Computed properties of MnFe3N4 (Pc)

This crystal was derived from MnFe3N4 (I-42m) by rearranging the Mn and Fe atoms into a pattern of space group Pc.

How was it computed?
VASP relaxed the cell in r2SCAN, with PBE PAW potentials (N, Mn_pv, Fe), a 520 eV cutoff, Gaussian smearing of 0.1 eV. A copy was also relaxed with PBEsol (Quantum ESPRESSO).

Computing times, on virtual CPUs of a shared Intel Xeon server
Method | k-points | One run
r2SCAN (VASP) | 6×6×5 | not given
r2SCAN (GPAW) | 6×6×5 | 14 min on 8 CPUs
PBEsol (Quantum ESPRESSO) | 6×6×5 | not given
M11-L (VASP) | 6×6×5 | not given
One run is the wall time to compute the 16-atom cell from scratch, at fixed geometry with those k-points, plus any analysis of its bands, orbitals and charges, which differs between methods.

The properties listed below are for a state with no moment on Fe or Mn. The formation energy's elemental references include antiferromagnetic fcc Mn. The density of states is a broadened average over interpolated bands, and can be 20% or more from the value at the Fermi level itself. The k-mesh alone can make changes of about 3% in the density of states, so its trend here is hardly resolved. A review of the runs doubts the density of states, as the average over energy may be far from the value at the Fermi level itself, and can even change the other way.

Where are the atoms?
The crystal is monoclinic (Pc). Its primitive cell in fractional coordinates:
a, b, c = 5.139, 5.144, 5.985 Å; α, β, γ = 90°, 90°, 71.1°
N 0.8832 0.3749 0.0036
N 0.3796 0.8741 0.4987
N 0.3706 0.3718 0.248
N 0.8749 0.8679 0.7546
N 0.3706 0.8718 0.002
N 0.8749 0.3679 0.4954
N 0.8832 0.8749 0.2464
N 0.3796 0.3741 0.7513
Mn 0.998 0.0042 0.9925
Mn 0.998 0.5042 0.2575
Fe 0.4943 0.5016 0.4974
Fe 0.5054 0.4951 0.0027
Fe 0.0077 0.9898 0.5075
Fe 0.4943 0.0016 0.7526
Fe 0.5054 0.9951 0.2473
Fe 0.0077 0.4898 0.7425

What is known of its stability?
At 0 K, the machine-learned potential MACE-MPA-0 finds a vibration that is very soft or unstable.

What does the calculation predict?
Property | r2SCAN | PBEsol
Formation energy (eV/atom) | −0.098 | −0.360
Volume per atom (Å³) | 9.36 | 9.10
Density of states within 0.4 eV of E_F (states/eV per atom) | 0.68 | 0.72

It has no band gap in r2SCAN, and the states at the Fermi level are mainly Fe d and Mn d. In GPAW, r2SCAN gives a formation energy of −0.032 eV/atom. M11-L in the program VASP disagrees on the density of states within 0.4 eV of E_F, giving 0.48 states/eV per atom.